Monoclinic La3LuTe2SeS from first principles

La3LuTe2SeS was derived from La4Te2SeS (P2/m) by replacing 25% of the La by Lu in an ordered pattern.

Method
We optimised the atoms and lattice with plane-wave r2SCAN in our DFT code, keeping the symmetry. We then ran LDA (VASP) on the result. For comparison we relaxed it with PBEsol (our DFT code) and the machine-learned potential PET-OMAD-S.

Computing times, on virtual CPUs of a shared Intel Xeon server
Method | k-points | One run
r2SCAN (our DFT code) | 5×9×5 | 5.9 min on 1 CPU
PBEsol (our DFT code) | 5×9×5 | 3.8 min on 1 CPU
LDA (VASP) | 5×9×5 | not given
PET-OMAD-S | n/a | under 1 s on 1 CPU
One run is the wall time to compute the 8-atom cell from scratch, at fixed geometry with those k-points, plus any analysis of its bands, orbitals and charges, which differs between methods.

The formation energy's elemental references include the S8 molecule. The density of states is a broadened average over interpolated bands, and can be 20% or more from the value at the Fermi level itself.

Structure
The crystal is monoclinic (Pm). Its primitive cell in POSCAR format:
La3LuTe2SeS
1.0
7.4817 0 0.0049
0 4.2703 0
-2.468 0 7.2269
S Se Te Lu La
1 1 2 1 3
Direct
0.4883 0 0.5121
0.0209 0.5 0.5198
0.0078 0 0.9921
0.4825 0.5 0.9807
0.2474 0 0.7113
0.7508 0 0.286
0.271 0.5 0.2853
0.7314 0.5 0.7127

Properties
Property | r2SCAN | PBEsol | PET-OMAD-S | LDA
Formation energy (eV/atom) | −1.966 | −1.763 | −1.630 | n/a
Volume per atom (Å³) | 28.87 | 27.60 | 27.79 | n/a
Bulk modulus (GPa) | 68 | 72 | 63 | n/a
Density of states within 0.4 eV of E_F (states/eV per atom) | 0.47 | 0.50 | n/a | 0.54
Shear modulus (GPa) | 33 | 33 | 22 | n/a
Debye temperature from elasticity (K) | 239 | 236 | 193 | n/a

It has no band gap in r2SCAN, and the states at the Fermi level are mainly La d.

Stability
At 0 K, PBEsol finds no imaginary vibration at the zone centre. Its r2SCAN energy of mixing from La4Te2SeS and Lu4Te2SeS in the P2/m structure is +12 meV/atom.